Relaxed structures: HfPt2Au

The outermost plane of Au on both faces of a (110) film of HfPt2Au was replaced by Cu, Pd or Ag. The film has 20 atoms in its cell. They relaxed, at the in-plane lattice that an earlier step gave it.

A (110) film of HfPt2Au, about 12 Å thick, relaxed in PBEsol:
20
Lattice="5.6571 0 0 0 4.8708 0 0 0 22.7429" pbc="T T F"
Au 2.829 2.435 6.356
Pt 1.411 0 6.636
Pt 4.247 0 6.636
Hf 0 2.435 6.569
Hf 0 0 8.923
Pt 1.406 2.435 8.9
Pt 4.251 2.435 8.9
Au 2.829 0 9.007
Pt 1.395 0 11.371
Pt 4.262 0 11.371
Hf 0 2.435 11.371
Au 2.829 2.435 11.371
Au 2.829 0 13.736
Hf 0 0 13.82
Pt 1.406 2.435 13.843
Pt 4.251 2.435 13.843
Pt 1.411 0 16.107
Pt 4.247 0 16.107
Hf 0 2.435 16.174
Au 2.829 2.435 16.387

A (110) film of HfPt2Au, about 12 Å thick, with Cu for the outermost Au, relaxed in PBEsol:
20
Lattice="5.6571 0 0 0 4.8708 0 0 0 23.0312" pbc="T T F"
Hf 0 2.435 6.713
Pt 1.434 0 6.794
Pt 4.223 0 6.794
Cu 2.829 2.435 6.768
Pt 1.414 2.435 9.01
Pt 4.243 2.435 9.01
Hf 0 0 9.064
Au 2.829 0 9.162
Pt 1.394 0 11.516
Pt 4.264 0 11.516
Hf 0 2.435 11.516
Au 2.829 2.435 11.516
Au 2.829 0 13.869
Hf 0 0 13.967
Pt 1.414 2.435 14.021
Pt 4.243 2.435 14.021
Pt 1.434 0 16.238
Pt 4.223 0 16.238
Hf 0 2.435 16.318
Cu 2.829 2.435 16.263

A (110) film of HfPt2Au, about 12 Å thick, with Pd for the outermost Au, relaxed in PBEsol:
20
Lattice="5.6571 0 0 0 4.8708 0 0 0 23.0312" pbc="T T F"
Hf 0 2.435 6.744
Pd 2.829 2.435 6.66
Pt 1.4 0 6.763
Pt 4.257 0 6.763
Hf 0 0 9.064
Au 2.829 0 9.107
Pt 1.401 2.435 9.066
Pt 4.257 2.435 9.066
Pt 1.405 0 11.516
Pt 4.252 0 11.516
Hf 0 2.435 11.516
Au 2.829 2.435 11.516
Au 2.829 0 13.924
Hf 0 0 13.967
Pt 1.401 2.435 13.966
Pt 4.257 2.435 13.966
Pt 1.4 0 16.268
Pt 4.257 0 16.268
Hf 0 2.435 16.287
Pd 2.829 2.435 16.371

A (110) film of HfPt2Au, about 12 Å thick, with Ag for the outermost Au, relaxed in PBEsol:
20
Lattice="5.6571 0 0 0 4.8708 0 0 0 23.0312" pbc="T T F"
Ag 2.829 2.435 6.49
Hf 0 2.435 6.725
Pt 1.409 0 6.789
Pt 4.248 0 6.789
Pt 1.413 2.435 9.023
Pt 4.244 2.435 9.023
Hf 0 0 9.076
Au 2.829 0 9.146
Pt 1.399 0 11.516
Pt 4.258 0 11.516
Hf 0 2.435 11.516
Au 2.829 2.435 11.516
Au 2.829 0 13.885
Hf 0 0 13.956
Pt 1.413 2.435 14.008
Pt 4.244 2.435 14.008
Pt 1.409 0 16.243
Pt 4.248 0 16.243
Hf 0 2.435 16.306
Ag 2.829 2.435 16.542
